Relaxed structures: CdSnSSe

Hydrostatic pressure was applied to CdSnSSe. The atoms and the lattice relaxed at each pressure.

CdSnSSe (Pmm2), at 2 GPa, relaxed in r2SCAN+rVV10:
{"group": "Pmm2", "cell": {"a": 3.929, "b": 4.034, "c": 11.554}, "sites": [["Cd", "1b", 0, 0.5, 0.365], ["Cd", "1d", 0.5, 0.5, 0.8664], ["S", "1b", 0, 0.5, 0.144], ["S", "1c", 0.5, 0, 0.3626], ["Se", "1a", 0, 0, 0.8702], ["Se", "1d", 0.5, 0.5, 0.6258], ["Sn", "1a", 0, 0, 0.6308], ["Sn", "1c", 0.5, 0, 0.1353]]}

CdSnSSe (Pmm2), at 2 GPa, relaxed in rVV10:
{"group": "Pmm2", "cell": {"a": 3.97, "b": 4.146, "c": 11.746}, "sites": [["Cd", "1b", 0, 0.5, 0.3623], ["Cd", "1d", 0.5, 0.5, 0.8625], ["S", "1b", 0, 0.5, 0.142], ["S", "1c", 0.5, 0, 0.3662], ["Se", "1a", 0, 0, 0.8757], ["Se", "1d", 0.5, 0.5, 0.6218], ["Sn", "1a", 0, 0, 0.6331], ["Sn", "1c", 0.5, 0, 0.1363]]}

CdSnSSe (Pmm2), at 4 GPa, relaxed in r2SCAN+rVV10:
{"group": "Pmm2", "cell": {"a": 3.884, "b": 4.018, "c": 11.324}, "sites": [["Cd", "1b", 0, 0.5, 0.3676], ["Cd", "1d", 0.5, 0.5, 0.8706], ["S", "1b", 0, 0.5, 0.1415], ["S", "1c", 0.5, 0, 0.3633], ["Se", "1a", 0, 0, 0.8707], ["Se", "1d", 0.5, 0.5, 0.6245], ["Sn", "1a", 0, 0, 0.6286], ["Sn", "1c", 0.5, 0, 0.1332]]}

CdSnSSe (Pmm2), at 4 GPa, relaxed in rVV10:
{"group": "Pmm2", "cell": {"a": 3.899, "b": 4.149, "c": 11.478}, "sites": [["Cd", "1b", 0, 0.5, 0.3647], ["Cd", "1d", 0.5, 0.5, 0.8663], ["S", "1b", 0, 0.5, 0.1388], ["S", "1c", 0.5, 0, 0.3678], ["Se", "1a", 0, 0, 0.8768], ["Se", "1d", 0.5, 0.5, 0.6202], ["Sn", "1a", 0, 0, 0.6308], ["Sn", "1c", 0.5, 0, 0.1345]]}

CdSnSSe (Pmm2), at 8 GPa, relaxed in r2SCAN+rVV10 (doubtful):
{"group": "Pmm2", "cell": {"a": 3.744, "b": 4.057, "c": 10.982}, "sites": [["Cd", "1b", 0, 0.5, 0.3701], ["Cd", "1d", 0.5, 0.5, 0.8758], ["S", "1b", 0, 0.5, 0.1355], ["S", "1c", 0.5, 0, 0.3661], ["Se", "1a", 0, 0, 0.8725], ["Se", "1d", 0.5, 0.5, 0.621], ["Sn", "1a", 0, 0, 0.627], ["Sn", "1c", 0.5, 0, 0.1319]]}

CdSnSSe (Pmm2), at 8 GPa, relaxed in rVV10:
{"group": "Pmm2", "cell": {"a": 3.787, "b": 4.151, "c": 11.113}, "sites": [["Cd", "1b", 0, 0.5, 0.3678], ["Cd", "1d", 0.5, 0.5, 0.8717], ["S", "1b", 0, 0.5, 0.1347], ["S", "1c", 0.5, 0, 0.37], ["Se", "1a", 0, 0, 0.8775], ["Se", "1d", 0.5, 0.5, 0.6188], ["Sn", "1a", 0, 0, 0.6275], ["Sn", "1c", 0.5, 0, 0.1321]]}
